Relaxed structures: NiTiTa2O8

In NiTiTa2O8, one Ta atom in 6 (site 2 of 2) was replaced by Mo, Hf or W. All runs used one cell of 36 atoms, in which the atoms and the lattice relaxed.

NiTiTa2O8 (Imm2), spin-polarized, relaxed in PBE (Quantum ESPRESSO):
{"group": "Imm2", "cell": {"a": 6.681, "b": 6.706, "c": 6.074}, "sites": [["Ni", "2b", 0, 0.5, 0.5008], ["O", "4c", 0.2008, 0.5, 0.7612], ["O", "4c", 0.2039, 0.5, 0.2398], ["O", "4d", 0, 0.1913, 0.5018], ["O", "4d", 0, 0.1958, 0.0007], ["Ta", "2a", 0, 0, 0.2506], ["Ta", "2b", 0, 0.5, 0.0089], ["Ti", "2a", 0, 0, 0.7327]]}

Mo substituting for Ta (site 2 of 2) in NiTiTa2O8 (Imm2), 1 in 6, spin-polarized, relaxed in PBE (Quantum ESPRESSO):
36
Lattice="0 6.6757 0 6.6896 0 0 -3.3448 3.3379 -9.0585" pbc="T T T"
O -2.043 3.338 -9.051
O 2.043 3.338 -9.051
O -1.286 6.676 -9.05
O 1.286 6.676 -9.05
Ni 3.345 6.676 -9.051
Ta 0 3.338 -8.996
O 0 4.705 -7.611
Ti 0 6.676 -7.634
O 0 8.646 -7.611
Mo 3.345 3.338 -7.473
O 3.345 5.279 -7.496
O 3.345 8.072 -7.496
Ni 0 3.338 -6.062
O -1.32 6.676 -6.051
O 1.32 6.676 -6.051
O -2.016 3.338 -6.045
O 2.016 3.338 -6.045
Ta 3.345 6.676 -5.975
Ti 3.345 3.338 -4.667
O 3.345 5.311 -4.609
O 3.345 8.04 -4.609
O 0 1.998 -4.477
O 0 4.678 -4.477
Ta 0 6.676 -4.473
Ta 0 3.338 -2.981
O 2.035 3.338 -3.031
O 4.655 3.338 -3.031
O 1.287 6.676 -3.005
Ni 3.345 6.676 -3.004
O 5.403 6.676 -3.005
O 0 1.98 -1.565
O 0 4.695 -1.565
Ta 3.345 3.338 -1.511
Ti 0 6.676 -1.518
O 3.345 1.339 -1.447
O 3.345 5.337 -1.447

Hf substituting for Ta (site 2 of 2) in NiTiTa2O8 (Imm2), 1 in 6, spin-polarized, relaxed in PBE (Quantum ESPRESSO):
36
Lattice="0 6.691 0 6.7169 0 0 -3.3585 3.3455 -9.1044" pbc="T T T"
Ta 0 3.346 -9.071
O -1.274 6.691 -9.094
O 1.274 6.691 -9.094
Ni 3.358 6.691 -9.091
O 0 4.702 -7.664
Ti 0 6.691 -7.684
O 0 8.68 -7.664
Hf 3.358 3.346 -7.609
O 3.358 5.428 -7.574
O 3.358 7.954 -7.574
O -1.31 6.691 -6.06
O 1.31 6.691 -6.06
O -2.056 3.345 -5.982
Ni 0 3.345 -6.05
O 2.056 3.345 -5.982
Ta 3.358 6.691 -6.02
Ti 3.358 3.345 -4.672
O 3.358 5.358 -4.577
O 3.358 8.024 -4.577
O 0 1.998 -4.46
O 0 4.693 -4.46
Ta 0 6.691 -4.534
Ta 0 3.345 -2.985
O 2.03 3.345 -3.009
O 4.687 3.345 -3.009
O 1.28 6.691 -3.018
Ni 3.358 6.691 -3.034
O 5.437 6.691 -3.018
Ti 0 6.691 -1.589
O 3.358 1.336 -1.509
O 0 2.023 -1.516
Ta 3.358 3.346 -1.527
O 0 4.668 -1.516
O 3.358 5.355 -1.509
O 1.343 6.691 -0.095
O 5.373 6.691 -0.095

W substituting for Ta (site 2 of 2) in NiTiTa2O8 (Imm2), 1 in 6, spin-polarized, relaxed in PBE (Quantum ESPRESSO):
36
Lattice="0 6.68 0 6.7148 0 0 -3.3574 3.34 -9.0584" pbc="T T T"
O -1.297 6.68 -9.055
O 1.297 6.68 -9.055
O -2.057 3.34 -8.993
Ta 0 3.34 -8.998
O 2.057 3.34 -8.993
O 0 4.711 -7.612
Ti 0 6.68 -7.624
O 0 8.649 -7.612
W 3.357 3.34 -7.488
O 3.357 5.296 -7.491
O 3.357 8.064 -7.491
O -2.062 3.34 -6.089
Ni 0 3.34 -6.059
O 2.062 3.34 -6.089
O -1.33 6.68 -6.045
O 1.33 6.68 -6.045
Ta 3.357 6.68 -5.982
Ti 3.357 3.34 -4.564
O 3.357 5.299 -4.619
O 3.357 8.06 -4.619
O 0 1.999 -4.478
O 0 4.681 -4.478
Ta 0 6.68 -4.495
Ta 0 3.34 -2.977
O 2.049 3.34 -3.047
O 4.665 3.34 -3.047
O 1.291 6.68 -3.008
Ni 3.357 6.68 -3.018
O 5.424 6.68 -3.008
O 0 1.977 -1.577
O 0 4.703 -1.577
Ti 0 6.68 -1.6
Ta 3.357 3.34 -1.452
O 3.357 1.336 -1.441
O 3.357 5.344 -1.441
Ni 0 3.34 -0.001
